Computed properties of YScIn2AlN5 (Imm2)

YScIn2AlN5 was modelled from Sc2In2AlN5 (Imm2; itself made from ScN by substitution) by replacing 50% of the Sc by Y in an ordered pattern.

PBE: plane-wave DFT (VASP), gave the structure
SevenNet-l3i5: machine-learned potential, relaxed for itself

Computing times, on virtual CPUs of a shared server
Method | k-points | One run
PBE (VASP) | 7×7×7 | 5.6 min on 1 CPU
SevenNet-l3i5 | n/a | under 1 s on 1 CPU
One run is the wall time to compute the 10-atom cell from scratch, at fixed geometry with those k-points, plus any analysis of its bands, orbitals and charges, which differs between methods.

A machine-learned potential finds that this structure, once disturbed, distorts and gains at least 10 meV per atom.

Method | Band gap (eV) | Formation energy (eV/atom) | Volume per atom (Å³) | Harmonic-mean electron mass (m_e)
PBE | 1.50 | −0.727 | 12.25 | 0.214
SevenNet-l3i5 | n/a | −0.764 | 12.36 | n/a

In PBE the gap is indirect; the valence edge is mainly N p.

At 0 K, SevenNet-l3i5 finds it unstable, with imaginary vibration at the zone centre (down to 218i cm⁻¹).

The crystal is orthorhombic (Imm2). Its primitive cell in fractional coordinates:
a, b, c = 3.236, 4.683, 8.571 Å; α, β, γ = 105.85°, 100.88°, 90°
N 0.9961 0.4961 0.9921
N 0.5868 0.0868 0.1737
N 0.1966 0.6966 0.3932
N 0.8063 0.3063 0.6127
N 0.4124 0.9124 0.8248
Al 0.998 0.998 0.9959
Y 0.803 0.803 0.606
Sc 0.4075 0.4075 0.8149
In 0.5954 0.5954 0.1907
In 0.198 0.198 0.396

Y has 6 N at 2.34 to 2.40 Å; Sc has 6 N at 2.16 to 2.34 Å; Al has 6 N at 2.13 to 2.34 Å.